Relaxed structures: MgZnAsF

Hydrostatic pressure was applied to MgZnAsF. The atoms and the lattice relaxed at each pressure.

MgZnAsF (P3m1), at 2 GPa, relaxed in PBEsol (VASP):
{"group": "P3m1", "cell": {"a": 4.481, "c": 4.481}, "sites": [["As", "1c", "2/3", "1/3", 0.4335], ["F", "1a", 0, 0, 0.9272], ["Mg", "1a", 0, 0, 0.4657], ["Zn", "1c", "2/3", "1/3", 0.9342]]}

MgZnAsF (P3m1), at 4 GPa, relaxed in PBEsol (VASP):
{"group": "P3m1", "cell": {"a": 4.414, "c": 4.462}, "sites": [["As", "1c", "2/3", "1/3", 0.4337], ["F", "1a", 0, 0, 0.9298], ["Mg", "1a", 0, 0, 0.4628], ["Zn", "1c", "2/3", "1/3", 0.9344]]}

MgZnAsF (P3m1), at 6 GPa, relaxed in PBEsol (VASP):
{"group": "P3m1", "cell": {"a": 4.358, "c": 4.444}, "sites": [["As", "1c", "2/3", "1/3", 0.4338], ["F", "1a", 0, 0, 0.9319], ["Mg", "1a", 0, 0, 0.4604], ["Zn", "1c", "2/3", "1/3", 0.9345]]}
